Mn2SnPb3 (Fmm2)

This crystal was derived from MnSn2 (I4/mcm) by replacing 75% of the Sn by Pb in an ordered pattern.

Method
We optimised the atoms and lattice with plane-wave PBEsol in VASP, keeping the symmetry. We then ran r2SCAN (VASP) on the result. For comparison we relaxed it with the machine-learned potential MACE-MPA-0.

Computing times, on virtual CPUs of a shared AMD EPYC server
Method | k-points | One run
PBEsol (VASP) | 9×9×9 | not given
r2SCAN (VASP) | 9×9×9 | not given
MACE-MPA-0 | n/a | under 1 s on 1 CPU
PBEsol+DMFT (w2dynamics) | 8×8×8 | 6.6 min on 8 CPUs
One run is the wall time to compute the 6-atom cell from scratch, at fixed geometry with those k-points, plus any analysis of its bands, orbitals and charges, which differs between methods. DMFT's k-points and times are for primitive cells, which can have fewer atoms, and one run covers its bands and all the iterations of its loop.

The formation energy's elemental references include antiferromagnetic fcc Mn. The density of states is a broadened average over interpolated bands, and can be 20% or more from the value at the Fermi level itself. Bulk Mn2SnPb3 was computed with parallel spins. At its relaxed geometry under PBEsol, one antiparallel start ends about 25 meV per magnetic atom higher, and no other order was tried.

Structure
The crystal is orthorhombic (Fmm2). Its primitive cell in extended XYZ format, in Å:
6
Lattice="-3.4332 3.4332 2.7594 3.4332 -3.4332 2.7594 3.3782 3.3782 -2.7594" pbc="T T T"
Mn 0.019 -0.019 4.139
Mn 0.019 -0.019 1.38
Pb 4.533 1.093 0
Pb -1.148 2.278 2.759
Pb 1.098 2.28 0
Sn 2.234 1.144 2.759

Properties
Property | Method and value
Formation energy (eV/atom) | PBEsol gives 0.206, MACE-MPA-0 gives 0.172
Spin moment per atom (μB) | PBEsol gives 0.93, r2SCAN gives 1.17
Volume per atom (Å³) | PBEsol gives 21.34, MACE-MPA-0 gives 23.61
Bulk modulus (GPa) | MACE-MPA-0 gives 47
Density of states within 0.4 eV of E_F (states/eV per atom) | PBEsol gives 0.73, r2SCAN gives 0.62

It has no band gap in PBEsol, and the states at the Fermi level are mainly Mn d. Dynamical mean-field theory (PBEsol+DMFT in w2dynamics; U = 6 eV and J = 0.76 eV on Mn d) describes the paramagnet at 600 K. Such results depend on U and J. The paramagnet is a bad metal, in which d electrons of Mn scatter too strongly to form quasiparticles, so it has no mass enhancement. It has unscreened d moments of up to 3.1 μB.

Stability
At 0 K, MACE-MPA-0 finds no imaginary vibration in a supercell of 48 atoms. In PBEsol it is unstable against its elements.